Relaxed structures: Mg2Zn5S6Se

In Mg2Zn5S6Se, one Zn atom in 15 (site 5 of 5) was replaced by Al, Cu or In. All runs used one cell of 42 atoms, in which the atoms and the lattice relaxed.

Mg2Zn5S6Se (R3m), relaxed in r2SCAN:
{"group": "R3m", "cell": {"a": 3.891, "c": 66.97}, "sites": [["Mg", "3a", 0, 0, 0.4304], ["Mg", "3a", 0, 0, 0.9974], ["S", "3a", 0, 0, 0.3179], ["S", "3a", 0, 0, 0.4672], ["S", "3a", 0, 0, 0.5594], ["S", "3a", 0, 0, 0.7509], ["S", "3a", 0, 0, 0.8467], ["S", "3a", 0, 0, 0.9386], ["Se", "3a", 0, 0, 0.0359], ["Zn", "3a", 0, 0, 0.283], ["Zn", "3a", 0, 0, 0.5244], ["Zn", "3a", 0, 0, 0.7161], ["Zn", "3a", 0, 0, 0.8118], ["Zn", "3a", 0, 0, 0.9037]]}

Mg2Zn5S6Se (R3m), relaxed in PBEsol:
{"group": "R3m", "cell": {"a": 3.869, "c": 66.719}, "sites": [["Mg", "3a", 0, 0, 0.4307], ["Mg", "3a", 0, 0, 0.9973], ["S", "3a", 0, 0, 0.3175], ["S", "3a", 0, 0, 0.4675], ["S", "3a", 0, 0, 0.5594], ["S", "3a", 0, 0, 0.7508], ["S", "3a", 0, 0, 0.8468], ["S", "3a", 0, 0, 0.9384], ["Se", "3a", 0, 0, 0.0359], ["Zn", "3a", 0, 0, 0.2828], ["Zn", "3a", 0, 0, 0.5245], ["Zn", "3a", 0, 0, 0.7162], ["Zn", "3a", 0, 0, 0.812], ["Zn", "3a", 0, 0, 0.9036]]}

Al substituting for Zn (site 5 of 5) in Mg2Zn5S6Se (R3m), 1 in 15, relaxed in r2SCAN:
42
Lattice="5.8607 3.3846 0.0002 5.8599 -3.3832 0.0004 1.9522 -1.1271 -22.2903" pbc="T T T"
Se 1.953 -1.119 -19.89
Se 5.866 -1.131 -19.89
Se 9.759 -1.13 -19.889
Zn 3.911 -0.002 -18.974
Zn 7.813 0.007 -18.974
Zn 11.715 -0.001 -18.974
S 3.909 -0.001 -16.654
S 7.814 0.002 -16.654
S 11.72 0 -16.654
Mg 3.907 -2.256 -15.786
Mg 7.814 -2.255 -15.791
Mg 5.861 1.129 -15.786
S 3.905 -2.255 -13.332
S 7.813 -2.255 -13.335
S 5.859 1.13 -13.332
Zn 5.86 -3.382 -12.59
Zn 3.906 0.001 -12.59
Zn 7.812 0.001 -12.59
S 5.861 -3.381 -10.24
S 3.91 -0.001 -10.241
S 7.812 -0.001 -10.24
Zn 7.818 -2.257 -9.525
Zn 5.861 1.132 -9.525
Zn 9.764 1.127 -9.525
S 7.822 -2.26 -7.159
S 5.859 1.141 -7.159
S 9.755 1.124 -7.159
Zn 5.858 -3.368 -6.484
Zn 3.918 -0.006 -6.485
Zn 7.8 -0.005 -6.484
S 5.86 -3.314 -4.088
S 3.966 -0.034 -4.088
S 7.754 -0.034 -4.088
Zn 1.954 -1.129 -3.368
Al 5.86 -1.127 -3.389
Zn 9.769 -1.127 -3.368
S 5.859 -1.126 -1.098
S 1.952 -1.127 -1.028
S 9.766 -1.126 -1.027
Mg 3.889 0.011 -0.159
Mg 7.829 0.011 -0.159
Mg 5.859 3.367 -0.16

Al substituting for Zn (site 5 of 5) in Mg2Zn5S6Se (R3m), 1 in 15, relaxed in PBEsol:
42
Lattice="5.8268 3.3586 0.0015 5.8316 -3.3669 0.0029 1.9354 -1.1174 -22.2278" pbc="T T T"
Se 1.938 -1.111 -19.824
Se 5.831 -1.126 -19.822
Se 9.704 -1.128 -19.821
Zn 3.887 -0.003 -18.911
Zn 7.768 0.003 -18.91
Zn 11.649 -0.009 -18.909
S 3.884 -0.002 -16.608
S 7.769 -0.002 -16.606
S 11.654 -0.007 -16.605
Mg 3.885 -2.243 -15.724
Mg 7.772 -2.246 -15.727
Mg 5.826 1.118 -15.724
S 3.884 -2.243 -13.271
S 7.771 -2.246 -13.273
S 5.825 1.119 -13.271
Zn 5.828 -3.363 -12.542
Zn 3.882 0 -12.543
Zn 7.767 -0.004 -12.542
S 5.828 -3.362 -10.205
S 3.884 -0.001 -10.206
S 7.766 -0.005 -10.205
Zn 7.774 -2.247 -9.497
Zn 5.825 1.122 -9.499
Zn 9.708 1.114 -9.498
S 7.78 -2.251 -7.146
S 5.826 1.128 -7.148
S 9.703 1.111 -7.146
Zn 5.828 -3.352 -6.478
Zn 3.893 -0.007 -6.479
Zn 7.758 -0.009 -6.478
S 5.829 -3.32 -4.097
S 3.922 -0.023 -4.097
S 7.731 -0.026 -4.097
Zn 1.937 -1.119 -3.362
Al 5.824 -1.121 -3.401
Zn 9.71 -1.124 -3.359
S 5.826 -1.123 -1.111
S 1.94 -1.12 -1.043
S 9.712 -1.126 -1.041
Mg 3.87 0.007 -0.152
Mg 7.783 0.004 -0.151
Mg 11.656 -0.023 -0.149

Cu substituting for Zn (site 5 of 5) in Mg2Zn5S6Se (R3m), 1 in 15, spin-polarized, relaxed in r2SCAN:
42
Lattice="5.8253 3.3634 0.0003 5.8252 -3.3632 0.0005 1.9401 -1.1201 -22.3089" pbc="T T T"
Se 1.941 -1.12 -19.924
Se 5.824 -1.12 -19.924
Se 9.707 -1.12 -19.924
Zn 5.825 -3.362 -19.002
Zn 3.882 0.001 -19.002
Zn 7.766 0 -19.002
S 5.824 -3.363 -16.678
S 3.883 0.001 -16.679
S 7.766 0.001 -16.678
Mg 3.882 -2.241 -15.805
Mg 7.766 -2.241 -15.805
Mg 5.824 1.122 -15.805
S 3.882 -2.242 -13.35
S 7.766 -2.242 -13.349
S 5.824 1.122 -13.35
Zn 5.824 -3.363 -12.587
Zn 3.883 0.001 -12.587
Zn 7.766 0.001 -12.587
S 5.824 -3.362 -10.251
S 3.883 0 -10.251
S 7.766 0 -10.251
Zn 7.767 -2.242 -9.502
Zn 5.824 1.123 -9.503
Zn 9.707 1.121 -9.502
S 7.767 -2.242 -7.165
S 5.824 1.123 -7.165
S 9.707 1.121 -7.165
Zn 5.824 -3.359 -6.415
Zn 3.886 -0.001 -6.416
Zn 7.763 -0.001 -6.415
S 5.824 -3.337 -4.09
S 3.905 -0.012 -4.091
S 7.744 -0.012 -4.09
Zn 1.941 -1.121 -3.379
Cu 5.825 -1.121 -3.407
Zn 9.708 -1.121 -3.379
S 5.826 -1.122 -1.082
S 1.942 -1.121 -1.04
S 9.709 -1.121 -1.039
Mg 5.826 -3.345 -0.213
Mg 3.9 -0.009 -0.213
Mg 7.752 -0.009 -0.213

Cu substituting for Zn (site 5 of 5) in Mg2Zn5S6Se (R3m), 1 in 15, spin-polarized, relaxed in PBEsol:
42
Lattice="5.783 3.3389 0 5.7829 -3.3388 0 1.9275 -1.1129 -22.2709" pbc="T T T"
Se 5.781 -1.112 -19.887
Se 9.64 -1.112 -19.887
Se 7.711 2.224 -19.887
Zn 5.784 -3.338 -18.958
Zn 3.854 0.001 -18.958
Zn 7.71 -0.002 -18.958
S 5.783 -3.339 -16.654
S 3.855 0 -16.654
S 7.711 0 -16.654
Mg 3.855 -2.226 -15.757
Mg 7.711 -2.226 -15.756
Mg 5.783 1.113 -15.757
S 3.855 -2.226 -13.306
S 7.711 -2.226 -13.306
S 5.783 1.113 -13.306
Zn 5.783 -3.339 -12.549
Zn 3.855 0 -12.549
Zn 7.71 0 -12.549
S 5.783 -3.339 -10.228
S 3.855 0 -10.228
S 7.71 0 -10.228
Zn 3.855 -2.226 -9.482
Zn 7.711 -2.226 -9.482
Zn 5.783 1.114 -9.482
S 7.711 -2.226 -7.161
S 5.783 1.114 -7.161
S 9.638 1.113 -7.161
Zn 5.783 -3.337 -6.411
Zn 3.857 -0.001 -6.411
Zn 7.709 -0.001 -6.411
S 5.783 -3.297 -4.102
S 3.891 -0.021 -4.102
S 7.675 -0.021 -4.102
Zn 1.928 -1.113 -3.394
Cu 5.783 -1.113 -3.412
Zn 9.638 -1.113 -3.394
S 1.928 -1.113 -1.068
S 5.783 -1.113 -1.109
S 9.638 -1.113 -1.068
Mg 5.783 -3.314 -0.217
Mg 3.876 -0.012 -0.217
Mg 7.689 -0.012 -0.217

In substituting for Zn (site 5 of 5) in Mg2Zn5S6Se (R3m), 1 in 15, spin-polarized, relaxed in r2SCAN:
42
Lattice="5.882 3.3965 -0.0002 5.8816 -3.3957 -0.0004 1.9616 -1.1325 -22.4462" pbc="T T T"
Se 5.87 -1.125 -19.96
Se 9.815 -1.125 -19.96
Se 7.843 2.251 -19.96
Zn 5.888 -3.392 -19.068
Zn 3.915 0.004 -19.068
Zn 7.843 -0.007 -19.068
S 5.886 -3.394 -16.739
S 3.918 0.002 -16.739
S 7.843 -0.004 -16.739
Mg 3.922 -2.264 -15.899
Mg 7.842 -2.264 -15.888
Mg 5.882 1.132 -15.899
S 3.922 -2.263 -13.437
S 7.841 -2.263 -13.431
S 5.882 1.131 -13.437
Zn 3.921 0 -12.698
Zn 7.844 0.003 -12.698
Zn 11.763 -0.002 -12.698
S 3.917 0.003 -10.356
S 7.849 0.004 -10.356
S 11.764 -0.007 -10.356
Zn 3.931 -2.259 -9.634
Zn 7.834 -2.259 -9.635
Zn 5.883 1.121 -9.634
S 3.947 -2.249 -7.287
S 7.817 -2.249 -7.287
S 5.882 1.103 -7.287
Zn 3.889 0.019 -6.571
Zn 7.876 0.019 -6.571
Zn 11.764 -0.038 -6.572
S 11.764 -0.246 -4.237
S 3.71 0.122 -4.236
S 8.056 0.124 -4.237
Zn 1.961 -1.132 -3.374
In 5.884 -1.133 -3.402
Zn 9.803 -1.132 -3.375
S 1.96 -1.132 -1.026
S 9.802 -1.131 -1.026
S 5.881 -1.131 -0.755
Mg 3.879 0.024 -0.092
Mg 7.883 0.025 -0.092
Mg 5.881 3.349 -0.092

In substituting for Zn (site 5 of 5) in Mg2Zn5S6Se (R3m), 1 in 15, spin-polarized, relaxed in PBEsol:
42
Lattice="5.8476 3.3771 -0.0004 5.8467 -3.3756 -0.0008 1.9513 -1.1266 -22.3745" pbc="T T T"
Se 5.837 -1.119 -19.892
Se 9.758 -1.118 -19.893
Se 7.798 2.238 -19.893
Zn 5.854 -3.373 -19.002
Zn 3.893 0.003 -19.001
Zn 7.798 -0.007 -19.002
S 5.852 -3.375 -16.69
S 3.895 0.002 -16.689
S 7.798 -0.004 -16.69
Mg 3.899 -2.251 -15.834
Mg 7.797 -2.25 -15.822
Mg 5.849 1.125 -15.834
S 3.9 -2.25 -13.376
S 7.795 -2.25 -13.368
S 5.848 1.124 -13.376
Zn 3.899 0 -12.648
Zn 7.799 0.003 -12.648
Zn 11.694 -0.002 -12.648
S 3.894 0.003 -10.317
S 7.804 0.004 -10.317
S 11.696 -0.006 -10.318
Zn 3.908 -2.246 -9.603
Zn 7.789 -2.246 -9.604
Zn 5.849 1.115 -9.603
S 3.922 -2.238 -7.268
S 7.774 -2.237 -7.268
S 5.848 1.099 -7.268
Zn 3.872 0.016 -6.561
Zn 7.825 0.016 -6.562
Zn 11.696 -0.031 -6.563
S 11.695 -0.229 -4.238
S 3.704 0.112 -4.235
S 7.996 0.116 -4.238
Zn 1.951 -1.125 -3.382
In 5.852 -1.127 -3.378
Zn 9.746 -1.126 -3.383
S 1.948 -1.124 -1.051
S 9.744 -1.124 -1.052
S 5.845 -1.124 -0.756
Mg 3.848 0.03 -0.091
Mg 7.844 0.03 -0.092
Mg 5.846 3.321 -0.092
